Relaxed structures: Ga3AlN4

In Ga3AlN4, every N atom was replaced by As or Sb. Each began in the structure of Ga3AlN4, and the atoms and the lattice relaxed within its symmetry.

Ga3AlAs4 (P3m1), relaxed in PBE (VASP):
{"group": "P3m1", "cell": {"a": 4.052, "c": 13.338}, "sites": [["Al", "1a", 0, 0, 0.2509], ["As", "1a", 0, 0, 0.4378], ["As", "1a", 0, 0, 0.9388], ["As", "1c", "2/3", "1/3", 0.1893], ["As", "1c", "2/3", "1/3", 0.6885], ["Ga", "1a", 0, 0, 0.7515], ["Ga", "1c", "2/3", "1/3", 0.0019], ["Ga", "1c", "2/3", "1/3", 0.5013]]}

Ga3AlSb4 (P3m1), relaxed in PBE (VASP):
{"group": "P3m1", "cell": {"a": 4.387, "c": 14.448}, "sites": [["Al", "1a", 0, 0, 0.2511], ["Ga", "1a", 0, 0, 0.7516], ["Ga", "1c", "2/3", "1/3", 0.0013], ["Ga", "1c", "2/3", "1/3", 0.5019], ["Sb", "1a", 0, 0, 0.4387], ["Sb", "1a", 0, 0, 0.9385], ["Sb", "1c", "2/3", "1/3", 0.1883], ["Sb", "1c", "2/3", "1/3", 0.6887]]}
